Relaxed structures: In5NAs4

One point defect at a time was put into In5NAs4: In vacancy (next to 1 N); As interstitial; H interstitial. The perfect cell has 30 atoms. Its lattice was held, and the atoms relaxed.

In5NAs4 (I-4), relaxed in r2SCAN+D3(BJ)-ATM:
{"group": "I-4", "cell": {"a": 9.234, "c": 5.863}, "sites": [["As", "8g", 0.1021, 0.7101, 0.4982], ["In", "2d", 0, 0.5, 0.75], ["In", "8g", 0.0873, 0.1767, 0.21], ["N", "2a", 0, 0, 0]]}

A neutral In vacancy (next to 1 N) in In5NAs4 (I-4), 30-atom cell, relaxed in r2SCAN:
29
Lattice="0 -9.2684 0 9.2684 0 0 4.6342 -4.6342 8.8249" pbc="T T T"
As 7.286 -5.517 0.038
N 9.241 -9.312 0.095
As 5.576 -1.922 0.077
In 1.623 -8.408 1.284
In 7.624 -0.85 1.404
In 9.172 -4.603 1.619
In 5.329 -6.21 1.716
In 3.751 -3.103 1.674
As 2.743 -10.225 2.897
As 6.615 -8.201 2.916
N 4.471 -4.682 2.852
As 10.197 -6.545 3.033
As 8.262 -2.572 3.3
In 3.085 -5.492 4.195
In 4.817 -9.442 4.335
In 10.197 -10.731 4.711
In 8.403 -7.468 4.732
As 6.406 -11.774 4.992
As 7.2 -5.244 5.807
N 9.272 -9.143 5.927
As 3.785 -7.464 5.853
As 11.233 -3.684 5.872
In 7.571 -10.16 6.94
In 10.921 -8.365 7.133
In 9.211 -4.648 7.377
In 5.453 -6.22 7.55
In 12.741 -12.438 7.9
As 8.268 -11.933 8.801
As 6.454 -8.358 8.758

A neutral In vacancy (next to 1 N) in In5NAs4 (I-4), 30-atom cell, relaxed in PBEsol:
29
Lattice="0 -9.2297 0 9.2297 0 0 4.6149 -4.6149 8.7993" pbc="T T T"
As 7.236 -5.49 0.046
N 9.202 -9.273 0.103
As 5.537 -1.908 0.083
In 1.617 -8.375 1.281
In 7.597 -0.863 1.402
In 9.156 -4.582 1.579
In 5.299 -6.186 1.73
In 3.733 -3.098 1.682
As 2.753 -10.176 2.897
As 6.583 -8.182 2.915
N 4.493 -4.641 2.888
As 10.167 -6.509 3.021
As 8.263 -2.591 3.279
In 3.08 -5.467 4.196
In 4.815 -9.422 4.374
In 10.16 -10.667 4.696
In 8.366 -7.421 4.707
As 6.392 -2.604 4.936
As 7.15 -5.164 5.765
N 9.213 -9.096 5.899
As 3.766 -7.434 5.852
As 11.175 -3.665 5.852
In 7.503 -10.136 6.868
In 10.852 -8.329 7.115
In 9.162 -4.611 7.363
In 5.432 -6.174 7.527
In 12.666 -12.389 7.892
As 6.452 -8.318 8.704
As 8.222 -11.854 8.777

A neutral In vacancy (next to 1 N) in In5NAs4 (I-4), 30-atom cell, relaxed in r2SCAN+D3(BJ)-ATM:
29
Lattice="0 -9.2343 0 9.2343 0 0 4.6172 -4.6172 8.7938" pbc="T T T"
As 7.265 -5.495 0.032
N 9.211 -9.278 0.094
As 5.553 -1.912 0.075
In 1.621 -8.374 1.278
In 7.598 -0.849 1.397
In 9.137 -4.584 1.619
In 5.318 -6.186 1.711
In 3.743 -3.09 1.672
As 2.728 -10.188 2.885
As 6.589 -8.176 2.907
N 4.479 -4.656 2.854
As 10.165 -6.52 3.026
As 8.221 -2.57 3.294
In 3.085 -5.472 4.183
In 4.795 -9.415 4.326
In 10.153 -10.693 4.695
In 8.369 -7.438 4.716
As 6.359 -11.741 4.976
As 3.772 -7.441 5.835
As 7.167 -5.216 5.774
As 11.195 -3.67 5.846
N 9.228 -9.112 5.907
In 7.524 -10.124 6.913
In 10.875 -8.335 7.107
In 9.175 -4.628 7.344
In 5.439 -6.198 7.522
In 12.706 -12.388 7.863
As 6.432 -8.328 8.731
As 8.24 -11.883 8.769

A neutral As interstitial in In5NAs4 (I-4), 30-atom cell, relaxed in r2SCAN:
31
Lattice="0 -9.2684 0 9.2684 0 0 4.6342 -4.6342 8.8249" pbc="T T T"
As 7.349 -5.651 0.101
As 1.969 -3.678 0.053
As 5.576 -1.931 0.104
In 7.885 -1.008 1.067
In 1.677 -8.479 1.227
In 5.226 -6.156 1.629
In 9.325 -4.698 1.553
In 3.786 -2.898 1.806
As 5.3 -8.701 2.383
As 7.563 -8.096 2.472
As 2.497 -10.238 3.024
As 10.435 -6.569 2.986
N 4.627 -4.559 2.976
As 8.332 -2.748 2.98
In 6.27 -3.785 4.163
In 3.077 -5.389 4.267
In 9.973 -10.947 4.747
In 4.316 -9.201 4.682
In 8.71 -7.6 4.74
As 7.41 -5.579 5.785
As 5.535 -11.17 5.875
As 11.237 -3.664 5.928
N 9.301 -9.274 5.983
As 3.582 -7.204 6.112
In 7.545 -9.986 7.082
In 10.878 -8.514 7.307
In 9.304 -4.655 7.368
In 5.619 -6.308 7.513
In 13.144 -12.295 7.62
As 8.232 -11.925 8.668
N 4.809 -4.686 8.693

A neutral As interstitial in In5NAs4 (I-4), 30-atom cell, relaxed in PBEsol:
31
Lattice="0 -9.2297 0 9.2297 0 0 4.6149 -4.6149 8.7993" pbc="T T T"
As 7.307 -5.623 0.096
As 1.968 -3.669 0.063
As 5.568 -1.921 0.123
In 7.855 -0.977 1.105
In 1.671 -8.447 1.227
In 5.203 -6.14 1.646
In 9.283 -4.682 1.551
In 3.775 -2.889 1.812
As 5.264 -8.733 2.305
As 7.527 -7.923 2.363
As 2.499 -10.187 3.023
As 10.375 -6.559 2.986
N 4.61 -4.544 2.976
As 8.307 -2.731 2.983
In 6.245 -3.767 4.158
In 3.058 -5.368 4.251
In 9.942 -10.904 4.745
In 4.331 -9.145 4.655
In 8.62 -7.598 4.702
As 7.377 -5.561 5.769
As 5.511 -11.125 5.869
As 11.199 -3.653 5.917
N 9.248 -9.237 5.956
As 3.569 -7.167 6.094
In 7.516 -9.955 7.072
In 10.821 -8.472 7.268
In 9.271 -4.656 7.343
In 5.598 -6.284 7.503
In 13.091 -12.246 7.614
As 8.212 -11.893 8.657
N 4.79 -4.67 8.679

A neutral As interstitial in In5NAs4 (I-4), 30-atom cell, relaxed in r2SCAN+D3(BJ)-ATM:
31
Lattice="0 -9.2343 0 9.2343 0 0 4.6172 -4.6172 8.7938" pbc="T T T"
As 7.322 -5.629 0.101
As 1.964 -3.666 0.056
As 5.554 -1.926 0.107
In 7.856 -1.002 1.062
In 1.675 -8.447 1.222
In 9.292 -4.681 1.549
In 5.206 -6.139 1.624
In 3.772 -2.885 1.805
As 5.278 -8.681 2.371
As 7.535 -8.051 2.451
As 2.485 -10.199 3.017
As 10.402 -6.546 2.977
N 4.612 -4.545 2.965
As 8.301 -2.735 2.968
In 6.249 -3.771 4.148
In 3.069 -5.368 4.256
In 9.933 -10.911 4.734
In 4.298 -9.161 4.668
In 8.676 -7.574 4.717
As 7.383 -5.559 5.76
As 5.512 -11.129 5.852
As 11.197 -3.651 5.91
N 9.264 -9.24 5.961
As 3.567 -7.174 6.098
In 7.511 -9.948 7.054
In 10.835 -8.484 7.281
In 9.269 -4.643 7.341
In 5.604 -6.287 7.487
In 13.097 -12.247 7.596
As 8.202 -11.881 8.633
N 4.795 -4.668 8.661

A neutral H interstitial in In5NAs4 (I-4), 30-atom cell, relaxed in r2SCAN:
31
Lattice="0 -9.2684 0 9.2684 0 0 4.6342 -4.6342 8.8249" pbc="T T T"
As 3.659 -7.279 0.064
In 1.635 -8.476 1.249
In 7.648 -0.783 1.214
In 9.309 -4.609 1.419
In 5.566 -6.305 1.628
In 3.891 -2.907 1.622
N 5.036 -4.453 2.683
As 2.698 -10.216 2.92
As 6.554 -8.358 2.929
As 10.011 -6.649 2.903
As 8.455 -2.634 2.889
H 4.312 -4.812 3.325
In 6.488 -3.737 4.153
In 4.612 -9.271 4.39
In 2.563 -5.622 4.412
In 10.11 -10.873 4.643
In 8.368 -7.672 4.689
As 5.611 -11.211 5.847
N 9.255 -9.279 5.889
As 3.67 -7.394 5.948
As 7.322 -5.565 5.876
As 11.149 -3.635 5.952
In 7.622 -10.09 7.122
In 10.88 -8.502 7.144
In 9.206 -4.585 7.407
In 13.158 -12.288 7.539
In 5.441 -6.265 7.575
As 12.039 -10.243 8.753
As 6.623 -8.295 8.79
As 10.258 -6.531 8.773
N 4.654 -4.634 8.806

A neutral H interstitial in In5NAs4 (I-4), 30-atom cell, relaxed in PBEsol:
31
Lattice="0 -9.2297 0 9.2297 0 0 4.6149 -4.6149 8.7993" pbc="T T T"
As 3.653 -7.237 0.059
In 1.649 -8.447 1.238
In 7.628 -0.773 1.2
In 9.275 -4.565 1.397
In 5.543 -6.268 1.628
In 3.88 -2.905 1.615
N 4.958 -4.46 2.715
As 2.684 -10.188 2.901
As 6.539 -8.318 2.908
As 9.959 -6.617 2.864
As 8.403 -2.623 2.878
H 4.23 -4.822 3.366
In 6.442 -3.729 4.138
In 4.598 -9.242 4.353
In 2.455 -5.649 4.481
In 10.056 -10.825 4.62
In 8.334 -7.637 4.676
As 5.589 -11.159 5.825
N 9.227 -9.235 5.86
As 3.695 -7.372 5.932
As 7.308 -5.529 5.852
As 11.125 -3.596 5.938
In 7.602 -10.048 7.083
In 10.84 -8.461 7.108
In 9.182 -4.559 7.39
In 13.126 -12.227 7.534
In 5.445 -6.224 7.56
As 11.987 -10.187 8.723
As 6.613 -8.263 8.749
As 10.225 -6.509 8.749
N 4.65 -4.61 8.783

A neutral H interstitial in In5NAs4 (I-4), 30-atom cell, relaxed in r2SCAN+D3(BJ)-ATM:
31
Lattice="0 -9.2343 0 9.2343 0 0 4.6172 -4.6172 8.7938" pbc="T T T"
As 3.644 -7.25 0.069
In 1.627 -8.445 1.244
In 7.618 -0.781 1.209
In 9.275 -4.593 1.41
In 5.549 -6.284 1.623
In 3.873 -2.9 1.624
N 5.024 -4.438 2.675
As 2.688 -10.177 2.909
As 6.531 -8.33 2.92
As 9.966 -6.627 2.891
As 8.432 -2.622 2.878
H 4.306 -4.798 3.322
In 6.472 -3.721 4.138
In 4.594 -9.235 4.376
In 2.556 -5.594 4.377
In 10.077 -10.834 4.631
In 8.335 -7.642 4.677
As 5.59 -11.17 5.825
N 9.221 -9.245 5.87
As 3.654 -7.36 5.922
As 7.293 -5.542 5.856
As 11.106 -3.627 5.931
In 7.593 -10.055 7.098
In 10.84 -8.467 7.118
In 9.17 -4.568 7.386
In 13.109 -12.244 7.509
In 5.418 -6.244 7.547
As 11.994 -10.205 8.718
As 10.217 -6.509 8.747
As 6.6 -8.264 8.756
N 4.636 -4.617 8.774
